Relaxed structures: Sc4Fe2InAl

Biaxial strain was applied to Sc4Fe2InAl in the (010) plane. Positive strain is tensile. Indices refer to the conventional cell of the ordered crystal (Pmmm). On the tetragonal axes of the simpler crystal in which Al and In aren't told apart, (010) is of the type {100}. The atoms and the rest of the lattice relaxed, so that the only stress is the imposed one.

Sc4Fe2InAl (Pmmm), -2.4% biaxial strain in the (010) plane, relaxed in PBE (VASP):
{"group": "Pmmm", "cell": {"a": 3.14, "b": 6.545, "c": 6.834}, "sites": [["Al", "1c", 0, 0, 0.5], ["Fe", "1a", 0, 0, 0], ["Fe", "1e", 0, 0.5, 0], ["In", "1g", 0, 0.5, 0.5], ["Sc", "4v", 0.5, 0.2451, 0.2134]]}

Sc4Fe2InAl (Pmmm), -1.2% biaxial strain in the (010) plane, relaxed in PBE (VASP):
{"group": "Pmmm", "cell": {"a": 3.178, "b": 6.487, "c": 6.918}, "sites": [["Al", "1c", 0, 0, 0.5], ["Fe", "1a", 0, 0, 0], ["Fe", "1e", 0, 0.5, 0], ["In", "1g", 0, 0.5, 0.5], ["Sc", "4v", 0.5, 0.2454, 0.2121]]}

Sc4Fe2InAl (Pmmm), +1.2% biaxial strain in the (010) plane, relaxed in PBE (VASP):
{"group": "Pmmm", "cell": {"a": 3.255, "b": 6.384, "c": 7.086}, "sites": [["Al", "1c", 0, 0, 0.5], ["Fe", "1a", 0, 0, 0], ["Fe", "1e", 0, 0.5, 0], ["In", "1g", 0, 0.5, 0.5], ["Sc", "4v", 0.5, 0.2461, 0.2097]]}

Sc4Fe2InAl (Pmmm), +2.4% biaxial strain in the (010) plane, relaxed in PBE (VASP):
{"group": "Pmmm", "cell": {"a": 3.294, "b": 6.337, "c": 7.17}, "sites": [["Al", "1c", 0, 0, 0.5], ["Fe", "1a", 0, 0, 0], ["Fe", "1e", 0, 0.5, 0], ["In", "1g", 0, 0.5, 0.5], ["Sc", "4v", 0.5, 0.2465, 0.2084]]}

Sc4Fe2InAl (Pmmm), +2.4% biaxial strain in the (010) plane, other dimensions held, relaxed in PBE (VASP):
{"group": "Pmmm", "cell": {"a": 3.294, "b": 6.434, "c": 7.17}, "sites": [["Al", "1c", 0, 0, 0.5], ["Fe", "1a", 0, 0, 0], ["Fe", "1e", 0, 0.5, 0], ["In", "1g", 0, 0.5, 0.5], ["Sc", "4v", 0.5, 0.2463, 0.2086]]}
